Crystal record: LiSmCrO4 (C2)

The starting structure is that of NaLaTiO4 (P4/nmm), with La replaced by Sm, Ti replaced by Cr, and Na replaced by Li.

Method
VASP relaxed the atoms and the lattice in PBE+U, with PBE PAW potentials (Li_sv, O, Cr_pv, Sm_3), a 520 eV cutoff, Gaussian smearing of 0.05 eV, U = 3.7 eV on Cr d and 6×6×2 k-points along the computed cell's own vectors. r2SCAN was run once at that geometry, with no U, from the same starting spins. Its potential for Cr has the 3p shell in the core. The spins are collinear and spin–orbit coupling is left out, so no moment has an orbital part. An atom's moment is the part within a sphere round it, so the atoms' moments needn't add up to the cell's. In a test, such moments on V to Ni lay typically 0.2 to 0.4 μB from measured ordered moments. In a test, a search of spin orders like the one below ended with antiparallel spins for three in four known antiferromagnets, and with parallel ones for seven in eight ferromagnets.

Computing times, on virtual CPUs of a shared Intel Xeon server
Method | k-points | Work | Runs | Total CPU time
PBE+U (VASP) | 6×6×2 | 1 cell of 14 atoms, relaxed | 40 | 9.1 h
r2SCAN (VASP) | 6×6×2 | 1 cell of 14 atoms, fixed geometry | 1 | 42 min
A total includes any relaxation, mostly from another method's geometry, and further runs for band edges, spin states, other properties or references, whose cells and meshes can differ.

The 4f electrons of Sm are frozen in the core, as in Sm³⁺, so no computed moment includes theirs. By Hund's rules the free ion has 0.71 μB, from spin and orbit together, and a crystal's field can lower that. The PBE+U formation energy is against the pure elements, each relaxed by the same method but with no U on Cr. It includes the fitted corrections of Wang et al. (2021) that the Materials Project uses: −0.687 eV for each O and −1.999 eV for each Cr. In a test on known compounds, such values lay typically 0.05 eV per atom from measured enthalpies, and over 0.18 in one case of ten. It doesn't show whether the crystal is stable against other compounds.

Results
Net spin moment of the 14-atom cell, without the 4f electrons of Sm: PBE+U gives 4.00 μB, r2SCAN gives 4.00 μB
Formation energy: PBE+U gives −2.702 eV/atom
Volume: PBE+U gives 12.09 Å³ per atom

In PBE+U the state given has parallel spins, and a gap at the computed k-points. Its spins started with sizes of 4 μB on Cr. The crystal was first relaxed from a start with parallel spins, and two other patterns of signs were then tried at that geometry. The first state was taken further. The nearest other had antiparallel spins that cancel, and lay within 1 meV per atom of Cr of it, above or below. So small a difference leaves the true order open. While the symmetry was kept, the lowest of these states had partly filled d levels and no gap. So it was relaxed again with no symmetry, which lets the d orbitals fill otherwise. That lowered it by 50 meV per atom, and gave the structure and values here. The orders weren't compared again. Any distortions of under 0.02 Å were then averaged out. The crystal started in the space group P4/nmm and ended in C2. That change may belong to this one state at 0 K, and need not be seen in a sample.

Structure
The crystal is monoclinic (C2). Its 14-atom cell in extended XYZ format, in Å:
14
Lattice="3.799 -0.0129 0.0656 -0.0129 3.799 -0.0656 0.229 -0.229 11.735" pbc="T T T"
Li 2.191 0.65 6.699
Li 0.889 1.952 5.014
O 3.972 1.572 10.836
O 1.811 3.733 0.877
O 0.215 1.477 6.756
O 1.716 -0.024 4.957
O 3.68 -0.049 2.878
O 1.737 1.861 2.889
O 0.19 3.441 8.835
O 2.1 1.498 8.823
Cr 1.796 -0.033 3.215
Cr 0.206 1.557 8.498
Sm 3.683 1.826 1.4
Sm 2.065 3.444 10.313

Spin moments in μB, without the 4f electrons of Sm, in the same order of atoms:
PBE+U: 0.00 0.00 −0.02 −0.02 −0.10 −0.10 −0.03 0.02 −0.03 0.02 2.08 2.08 0.01 0.01
r2SCAN: 0.00 0.00 −0.01 −0.01 −0.10 −0.10 −0.01 0.05 −0.01 0.05 2.02 2.02 0.01 0.01